HfWAu8 (Cmmm)

This crystal was built from TaAu4 (I4/mmm) by replacing 50% of the Ta by Nb in an ordered pattern, then replacing Nb by W, then replacing Ta by Hf.

Structure relaxed by r2SCAN in our DFT code. Relaxed separately: the hybrid HSE06 (our DFT code), PBEsol (our DFT code) and the machine-learned potential PET-MAD-S 1.6.

Computing times, on virtual CPUs of a shared AMD EPYC server
Method | k-points | One run
r2SCAN (our DFT code) | 8×8×8 | 96 s on 2 CPUs
PBEsol (our DFT code) | 8×8×8 | 2.1 min on 1 CPU
r2SCAN+rVV10 (VASP) | 8×8×8 | not given
OFR2 (VASP) | 8×8×8 | not given
HSE06 (our DFT code) | 8×8×8 | 64 s on 16 CPUs
HSE03 (our DFT code) | 8×8×8 | 61 s on 16 CPUs
PET-MAD-S 1.6 | n/a | under 1 s on 1 CPU
One run is the wall time to compute the 10-atom cell from scratch, at fixed geometry with those k-points, plus any analysis of its bands, orbitals and charges, which differs between methods.

HSE06 tends to make a metal's bands too wide and its moments too large, so a GGA is often nearer to measurement. The density of states is a broadened average over interpolated bands, and can be 20% or more from the value at the Fermi level itself.

Property | r2SCAN | HSE06 | PBEsol | PET-MAD-S 1.6
Formation energy (eV/atom) | −0.037 | 0.000 | −0.058 | −0.028
Volume per atom (Å³) | 17.57 | 17.58 | 17.09 | 17.72
Bulk modulus (GPa) | n/a | n/a | 181 | 135
Density of states at E_F (states/eV per atom) | 0.47 | 0.37 | 0.52 | n/a
Shear modulus (GPa) | n/a | n/a | 44 | 33
Debye temperature from elasticity (K) | n/a | n/a | 200 | 173
Highest phonon at Γ (cm⁻¹) | 165 | n/a | 170 | 166

It has no band gap in r2SCAN. It has none in HSE06 or HSE03 either.

At 0 K, r2SCAN finds no imaginary vibration at the zone centre.

data_HfWAu8
_symmetry_space_group_name_H-M 'Cmmm'
_symmetry_Int_Tables_number 65
_cell_length_a 4.175
_cell_length_b 20.157
_cell_length_c 4.176
_cell_angle_alpha 90
_cell_angle_beta 90
_cell_angle_gamma 90
loop_
_atom_site_label
_atom_site_fract_x
_atom_site_fract_y
_atom_site_fract_z
W1 0 0 0
Hf1 0 0.5 0.5
Au1 0 0.1987 0
Au2 0 0.2994 0.5
Au3 0 0.4028 0
Au4 0 0.0968 0.5